Relaxed structures: Hf2Ti3N5

In Hf2Ti3N5, every Ti atom was replaced by Si, Zr or Ru. Each began in the structure of Hf2Ti3N5, and the atoms and the lattice relaxed within its symmetry.

Hf2Ti3N5 (I4/mmm), relaxed in r2SCAN (VASP):
{"group": "I4/mmm", "cell": {"a": 3.093, "c": 21.828}, "sites": [["Hf", "4e", 0, 0, 0.1951], ["N", "2b", 0, 0, 0.5], ["N", "4e", 0, 0, 0.0963], ["N", "4e", 0, 0, 0.3018], ["Ti", "2a", 0, 0, 0], ["Ti", "4e", 0, 0, 0.406]]}

Hf2Si3N5 (I4/mmm), unstable to distortion according to a learned potential, relaxed in r2SCAN (VASP):
{"group": "I4/mmm", "cell": {"a": 2.922, "c": 23.961}, "sites": [["Hf", "4e", 0, 0, 0.1972], ["N", "2b", 0, 0, 0.5], ["N", "4e", 0, 0, 0.0761], ["N", "4e", 0, 0, 0.3383], ["Si", "2a", 0, 0, 0], ["Si", "4e", 0, 0, 0.4099]]}

Hf2Si3N5 (I4/mmm), unstable to distortion according to a learned potential, relaxed in PBEsol (VASP):
{"group": "I4/mmm", "cell": {"a": 2.915, "c": 23.9}, "sites": [["Hf", "4e", 0, 0, 0.1964], ["N", "2b", 0, 0, 0.5], ["N", "4e", 0, 0, 0.0774], ["N", "4e", 0, 0, 0.3375], ["Si", "2a", 0, 0, 0], ["Si", "4e", 0, 0, 0.4099]]}

Hf2Ru3N5 (I4/mmm), spin-polarized, unstable to distortion according to a learned potential, relaxed in r2SCAN (VASP):
{"group": "I4/mmm", "cell": {"a": 3.101, "c": 21.999}, "sites": [["Hf", "4e", 0, 0, 0.1901], ["N", "2b", 0, 0, 0.5], ["N", "4e", 0, 0, 0.093], ["N", "4e", 0, 0, 0.2971], ["Ru", "2a", 0, 0, 0], ["Ru", "4e", 0, 0, 0.3983]]}

Hf2Ru3N5 (I4/mmm), spin-polarized, unstable to distortion according to a learned potential, relaxed in PBEsol (VASP):
{"group": "I4/mmm", "cell": {"a": 3.079, "c": 21.811}, "sites": [["Hf", "4e", 0, 0, 0.1906], ["N", "2b", 0, 0, 0.5], ["N", "4e", 0, 0, 0.0921], ["N", "4e", 0, 0, 0.2973], ["Ru", "2a", 0, 0, 0], ["Ru", "4e", 0, 0, 0.3988]]}

Hf2Ru3N5 (I4/mmm), held on the lattice of Hf2Ti3N5, spin-polarized, relaxed in r2SCAN (VASP):
{"group": "I4/mmm", "cell": {"a": 3.093, "c": 21.828}, "sites": [["Hf", "4e", 0, 0, 0.1906], ["N", "2b", 0, 0, 0.5], ["N", "4e", 0, 0, 0.0931], ["N", "4e", 0, 0, 0.2969], ["Ru", "2a", 0, 0, 0], ["Ru", "4e", 0, 0, 0.3982]]}

Hf2Ru3N5 (I4/mmm), held on the lattice of Hf2Ti3N5, spin-polarized, relaxed in PBEsol (VASP):
{"group": "I4/mmm", "cell": {"a": 3.074, "c": 21.662}, "sites": [["Hf", "4e", 0, 0, 0.1909], ["N", "2b", 0, 0, 0.5], ["N", "4e", 0, 0, 0.0923], ["N", "4e", 0, 0, 0.2972], ["Ru", "2a", 0, 0, 0], ["Ru", "4e", 0, 0, 0.3988]]}
